Relaxed structures: Ru3Rh

Films of Ru3Rh with (100) faces were cut to different thicknesses. Each has the bulk's composition, and bare surfaces. Indices refer to the conventional cell of the ordered crystal (Imm2). On the hexagonal axes of the simpler crystal in which Ru and Rh aren't told apart, (100) is of the type {11-20}. The in-plane lattice was held at the bulk's, and all atoms relaxed.

Ru3Rh (Imm2), relaxed in r2SCAN:
{"group": "Imm2", "cell": {"a": 2.703, "b": 8.55, "c": 4.686}, "sites": [["Rh", "2b", 0, 0.5, 0.9973], ["Ru", "2a", 0, 0, 0.9995], ["Ru", "4d", 0, 0.252, 0.3328]]}

Ru3Rh (Imm2), relaxed in PBEsol:
{"group": "Imm2", "cell": {"a": 2.69, "b": 8.518, "c": 4.663}, "sites": [["Rh", "2b", 0, 0.5, 0.0025], ["Ru", "2a", 0, 0, 0.0006], ["Ru", "4d", 0, 0.2518, 0.6673]]}

The (100) surface of Ru3Rh (Imm2), 4.0 Å film, relaxed in r2SCAN:
12
Lattice="8.5505 0 0 0 4.686 0 0 0 15.6896" pbc="T T F"
Rh 0 2.303 6.436
Ru 2.181 0.937 6.626
Ru 6.369 0.937 6.626
Ru 4.275 2.101 6.655
Ru 0 0.056 7.845
Ru 1.961 3.243 7.845
Ru 6.589 3.243 7.845
Rh 4.275 4.393 7.845
Ru 4.275 2.101 9.035
Ru 2.181 0.937 9.063
Ru 6.369 0.937 9.063
Rh 0 2.303 9.254

The (100) surface of Ru3Rh (Imm2), 4.0 Å film, relaxed in PBEsol:
12
Lattice="8.5183 0 0 0 4.6633 0 0 0 15.6896" pbc="T T F"
Rh 0 2.301 6.538
Ru 2.176 0.911 6.633
Ru 6.343 0.911 6.633
Ru 4.259 2.13 6.652
Ru 2.021 3.228 7.845
Ru 6.498 3.228 7.845
Rh 4.259 4.417 7.845
Ru 0 4.661 7.845
Ru 4.259 2.13 9.037
Ru 2.176 0.911 9.056
Ru 6.343 0.911 9.056
Rh 0 2.301 9.152

The (100) surface of Ru3Rh (Imm2), 5.4 Å film, relaxed in r2SCAN:
16
Lattice="8.5505 0 0 0 4.686 0 0 0 17.0344" pbc="T T F"
Rh 0 2.238 6.489
Ru 2.188 0.904 6.672
Ru 6.362 0.904 6.672
Ru 4.275 2.244 6.681
Ru 2.085 3.208 7.814
Ru 6.465 3.208 7.814
Ru 0 4.63 7.808
Rh 4.275 4.571 7.868
Ru 2.19 0.865 9.22
Ru 6.361 0.865 9.22
Rh 0 2.228 9.166
Ru 4.275 2.287 9.227
Ru 2.087 3.247 10.362
Ru 6.463 3.247 10.362
Ru 0 4.587 10.354
Rh 4.275 4.581 10.546

The (100) surface of Ru3Rh (Imm2), 5.4 Å film, relaxed in PBEsol:
16
Lattice="8.5183 0 0 0 4.6633 0 0 0 17.0344" pbc="T T F"
Rh 0 2.256 6.514
Ru 2.171 0.88 6.662
Ru 6.348 0.88 6.662
Ru 4.259 2.247 6.674
Ru 2.093 3.179 7.825
Ru 6.425 3.179 7.825
Ru 0 4.614 7.811
Rh 4.259 4.569 7.871
Ru 2.166 0.847 9.21
Ru 6.352 0.847 9.21
Rh 0 2.237 9.164
Ru 4.259 2.283 9.223
Ru 2.088 3.211 10.372
Ru 6.43 3.211 10.372
Ru 0 4.579 10.361
Rh 4.259 4.587 10.52

The (100) surface of Ru3Rh (Imm2), 6.7 Å film, relaxed in r2SCAN:
20
Lattice="8.5505 0 0 0 4.686 0 0 0 18.3792" pbc="T T F"
Ru 2.17 0.853 6.63
Ru 6.381 0.853 6.63
Ru 4.275 2.234 6.623
Rh 0 2.367 6.558
Ru 0 0.003 7.825
Ru 2.108 3.197 7.827
Ru 6.442 3.197 7.827
Rh 4.275 4.565 7.826
Ru 2.164 0.786 9.19
Ru 6.387 0.786 9.19
Rh 0 2.343 9.19
Ru 4.275 2.26 9.19
Ru 0 0.003 10.554
Ru 2.108 3.197 10.552
Ru 6.442 3.197 10.552
Rh 4.275 4.565 10.553
Ru 2.17 0.853 11.75
Ru 6.381 0.853 11.75
Ru 4.275 2.234 11.756
Rh 0 2.367 11.821

The (100) surface of Ru3Rh (Imm2), 6.7 Å film, relaxed in PBEsol:
20
Lattice="8.5183 0 0 0 4.6633 0 0 0 18.3792" pbc="T T F"
Ru 2.156 0.835 6.636
Ru 6.363 0.835 6.636
Ru 4.259 2.244 6.629
Rh 0 2.354 6.577
Ru 0 0 7.836
Ru 2.11 3.172 7.837
Ru 6.408 3.172 7.837
Rh 4.259 4.564 7.834
Ru 2.151 0.782 9.19
Ru 6.367 0.782 9.19
Rh 0 2.332 9.19
Ru 4.259 2.267 9.19
Ru 0 0 10.543
Ru 2.11 3.172 10.543
Ru 6.408 3.172 10.543
Rh 4.259 4.564 10.545
Ru 2.156 0.835 11.743
Ru 6.363 0.835 11.743
Ru 4.259 2.244 11.75
Rh 0 2.354 11.802

The (100) surface of Ru3Rh (Imm2), 8.1 Å film, relaxed in r2SCAN:
24
Lattice="8.5505 0 0 0 4.686 0 0 0 19.7241" pbc="T T F"
Rh 0 2.338 6.539
Ru 2.179 0.84 6.629
Ru 6.372 0.84 6.629
Ru 4.275 2.272 6.622
Ru 2.123 3.194 7.82
Ru 6.427 3.194 7.82
Ru 0 4.656 7.808
Rh 4.275 4.589 7.875
Rh 0 2.328 9.131
Ru 2.137 0.799 9.186
Ru 6.413 0.799 9.186
Ru 4.275 2.325 9.178
Ru 2.138 3.142 10.538
Ru 6.413 3.142 10.538
Ru 0 4.668 10.546
Rh 4.275 4.671 10.593
Rh 0 2.246 11.849
Ru 2.152 0.851 11.904
Ru 6.399 0.851 11.904
Ru 4.275 2.313 11.916
Ru 2.097 3.183 13.095
Ru 6.454 3.183 13.095
Ru 0 4.615 13.102
Rh 4.275 4.681 13.185

The (100) surface of Ru3Rh (Imm2), 8.1 Å film, relaxed in PBEsol:
24
Lattice="8.5183 0 0 0 4.6633 0 0 0 19.7241" pbc="T T F"
Ru 2.163 0.819 6.632
Ru 6.356 0.819 6.632
Rh 0 2.335 6.56
Ru 4.259 2.281 6.628
Ru 2.123 3.167 7.835
Ru 6.396 3.167 7.835
Ru 0 4.64 7.823
Rh 4.259 4.586 7.878
Rh 0 2.322 9.147
Ru 2.126 0.792 9.188
Ru 6.392 0.792 9.188
Ru 4.259 2.319 9.184
Ru 2.133 3.124 10.536
Ru 6.386 3.124 10.536
Ru 0 4.651 10.54
Rh 4.259 4.653 10.577
Rh 0 2.254 11.846
Ru 2.137 0.836 11.889
Ru 6.382 0.836 11.889
Ru 4.259 2.308 11.901
Ru 2.097 3.151 13.092
Ru 6.422 3.151 13.092
Ru 0 4.613 13.096
Rh 4.259 0.003 13.164
